Relaxed structures: Rh2AgZn3

Films of Rh2AgZn3 were cut with (110) or (101) faces. Each has the bulk's composition, and bare surfaces. Indices refer to the conventional cell of the ordered crystal (P4/mmm). The in-plane lattice was held at the bulk's, and all atoms relaxed.

Rh2AgZn3 (P4/mmm), relaxed in PBEsol:
{"group": "P4/mmm", "cell": {"a": 3.046, "c": 8.9}, "sites": [["Ag", "1a", 0, 0, 0], ["Rh", "2g", 0, 0, 0.3353], ["Zn", "1d", 0.5, 0.5, 0.5], ["Zn", "2h", 0.5, 0.5, 0.1845]]}

Rh2AgZn3 (P4/mmm), relaxed in r2SCAN+SOC:
{"group": "P4/mmm", "cell": {"a": 3.062, "c": 8.959}, "sites": [["Ag", "1a", 0, 0, 0], ["Rh", "2g", 0, 0, 0.3356], ["Zn", "1d", 0.5, 0.5, 0.5], ["Zn", "2h", 0.5, 0.5, 0.1868]]}

The (110) surface of Rh2AgZn3 (P4/mmm), 8.6 Å film, relaxed in r2SCAN:
24
Lattice="8.9604 0 0 0 4.3301 0 0 0 19.4661" pbc="T T F"
Zn 1.719 0 6.372
Zn 7.241 0 6.372
Zn 4.48 0 6.477
Ag 0 2.165 6.463
Rh 3.022 2.165 6.607
Rh 5.939 2.165 6.607
Ag 0 0 8.595
Rh 2.986 0 8.639
Rh 5.974 0 8.639
Zn 1.638 2.165 8.681
Zn 4.48 2.165 8.715
Zn 7.322 2.165 8.681
Zn 1.638 0 10.785
Zn 4.48 0 10.751
Zn 7.322 0 10.785
Rh 2.986 2.165 10.827
Rh 5.974 2.165 10.827
Ag 0 2.165 10.871
Rh 3.022 0 12.859
Rh 5.939 0 12.859
Ag 0 0 13.003
Zn 4.48 2.165 12.99
Zn 1.719 2.165 13.094
Zn 7.241 2.165 13.094

The (110) surface of Rh2AgZn3 (P4/mmm), 8.6 Å film, relaxed in PBEsol:
24
Lattice="8.8995 0 0 0 4.3081 0 0 0 19.4661" pbc="T T F"
Zn 1.686 0 6.37
Zn 7.214 0 6.37
Zn 4.45 0 6.469
Ag 0 2.154 6.495
Rh 3.002 2.154 6.636
Rh 5.897 2.154 6.636
Ag 0 0 8.583
Rh 2.964 0 8.631
Rh 5.936 0 8.631
Zn 1.604 2.154 8.701
Zn 4.45 2.154 8.735
Zn 7.296 2.154 8.701
Zn 4.45 0 10.731
Zn 1.604 0 10.765
Zn 7.296 0 10.765
Rh 2.964 2.154 10.835
Rh 5.936 2.154 10.835
Ag 0 2.154 10.883
Rh 3.002 0 12.83
Rh 5.897 0 12.83
Ag 0 0 12.971
Zn 4.45 2.154 12.997
Zn 1.686 2.154 13.096
Zn 7.214 2.154 13.096

The (110) surface of Rh2AgZn3 (P4/mmm), 8.6 Å film, relaxed in r2SCAN+SOC:
24
Lattice="8.9591 0 0 0 4.3303 0 0 0 19.4661" pbc="T T F"
Zn 1.716 0 6.372
Zn 7.243 0 6.372
Zn 4.48 0 6.477
Ag 0 2.165 6.464
Rh 3.021 2.165 6.606
Rh 5.938 2.165 6.606
Ag 0 0 8.597
Rh 2.985 0 8.638
Rh 5.974 0 8.638
Zn 1.637 2.165 8.681
Zn 4.48 2.165 8.715
Zn 7.322 2.165 8.681
Zn 1.637 0 10.786
Zn 4.48 0 10.751
Zn 7.322 0 10.786
Rh 2.985 2.165 10.828
Rh 5.974 2.165 10.828
Ag 0 2.165 10.869
Rh 3.021 0 12.86
Rh 5.938 0 12.86
Ag 0 0 13.002
Zn 4.48 2.165 12.989
Zn 1.716 2.165 13.094
Zn 7.243 2.165 13.094

The (101) surface of Rh2AgZn3 (P4/mmm), 11.5 Å film, relaxed in r2SCAN:
24
Lattice="9.4691 0 0 0 3.0619 0 0 0 23.5838" pbc="T T F"
Rh 5.589 0 6.701
Zn 0.982 1.531 6.67
Ag 8.38 0 7.308
Zn 3.706 1.531 7.406
Rh 1.872 0 8.388
Zn 6.461 1.531 8.433
Rh 4.614 0 9.361
Zn 0.067 1.531 9.404
Ag 7.496 0 10.383
Zn 2.736 1.531 10.358
Zn 5.379 1.531 11.23
Rh 0.843 0 11.3
Rh 3.642 0 12.284
Zn 8.574 1.531 12.354
Ag 6.457 0 13.2
Zn 1.748 1.531 13.226
Rh 9.339 0 14.223
Zn 4.417 1.531 14.18
Rh 2.612 0 15.196
Zn 7.492 1.531 15.151
Zn 0.778 1.531 16.177
Ag 5.574 0 16.276
Rh 8.364 0 16.883
Zn 3.502 1.531 16.913

The (101) surface of Rh2AgZn3 (P4/mmm), 11.5 Å film, relaxed in PBEsol:
24
Lattice="9.4065 0 0 0 3.0463 0 0 0 23.5838" pbc="T T F"
Rh 5.573 0 6.736
Zn 0.975 1.523 6.691
Ag 8.333 0 7.331
Zn 3.679 1.523 7.411
Rh 1.861 0 8.418
Zn 6.448 1.523 8.467
Rh 4.584 0 9.364
Zn 0.043 1.523 9.402
Ag 7.45 0 10.402
Zn 2.724 1.523 10.37
Zn 5.357 1.523 11.229
Rh 0.835 0 11.296
Rh 3.62 0 12.287
Zn 8.504 1.523 12.355
Ag 6.411 0 13.182
Zn 1.731 1.523 13.214
Rh 9.277 0 14.22
Zn 4.411 1.523 14.182
Zn 7.413 1.523 15.117
Rh 2.593 0 15.166
Zn 0.776 1.523 16.173
Ag 5.528 0 16.252
Rh 8.288 0 16.848
Zn 3.479 1.523 16.893

The (101) surface of Rh2AgZn3 (P4/mmm), 11.5 Å film, relaxed in r2SCAN+SOC:
24
Lattice="9.4679 0 0 0 3.062 0 0 0 23.5838" pbc="T T F"
Rh 5.59 0 6.699
Zn 0.981 1.531 6.674
Ag 8.378 0 7.31
Zn 3.706 1.531 7.409
Rh 1.872 0 8.391
Zn 6.46 1.531 8.433
Rh 4.614 0 9.364
Zn 0.065 1.531 9.404
Ag 7.495 0 10.382
Zn 2.737 1.531 10.359
Zn 5.382 1.531 11.233
Rh 0.843 0 11.299
Rh 3.641 0 12.285
Zn 8.57 1.531 12.351
Ag 6.456 0 13.202
Zn 1.747 1.531 13.224
Rh 9.338 0 14.22
Zn 4.418 1.531 14.18
Rh 2.612 0 15.193
Zn 7.492 1.531 15.151
Zn 0.777 1.531 16.175
Ag 5.573 0 16.274
Rh 8.362 0 16.884
Zn 3.503 1.531 16.91
